Relaxed structures: InGaPSb

Biaxial strain was applied to InGaPSb in the (0001) plane. Positive strain is tensile. Indices refer to the conventional cell of the ordered crystal (P3m1). The atoms and the rest of the lattice relaxed, so that the only stress is the imposed one.

InGaPSb (P3m1), -0.5% biaxial strain in the (0001) plane, relaxed in PBEsol (VASP):
{"group": "P3m1", "cell": {"a": 4.204, "c": 6.975}, "sites": [["Ga", "1a", 0, 0, 0.0219], ["In", "1b", "1/3", "2/3", 0.4805], ["P", "1a", 0, 0, 0.361], ["Sb", "1b", "1/3", "2/3", 0.8846]]}

InGaPSb (P3m1), +0.5% biaxial strain in the (0001) plane, relaxed in PBEsol (VASP):
{"group": "P3m1", "cell": {"a": 4.246, "c": 6.944}, "sites": [["Ga", "1a", 0, 0, 0.0209], ["In", "1b", "1/3", "2/3", 0.4793], ["P", "1a", 0, 0, 0.3621], ["Sb", "1b", "1/3", "2/3", 0.8857]]}

InGaPSb (P3m1), +1% biaxial strain in the (0001) plane, relaxed in PBEsol (VASP):
{"group": "P3m1", "cell": {"a": 4.267, "c": 6.929}, "sites": [["Ga", "1a", 0, 0, 0.0204], ["In", "1b", "1/3", "2/3", 0.4787], ["P", "1a", 0, 0, 0.3627], ["Sb", "1b", "1/3", "2/3", 0.8863]]}

InGaPSb (P3m1), +1% biaxial strain in the (0001) plane, other dimensions held, relaxed in PBEsol (VASP):
{"group": "P3m1", "cell": {"a": 4.267, "c": 6.959}, "sites": [["Ga", "1a", 0, 0, 0.0207], ["In", "1b", "1/3", "2/3", 0.479], ["P", "1a", 0, 0, 0.3622], ["Sb", "1b", "1/3", "2/3", 0.8861]]}
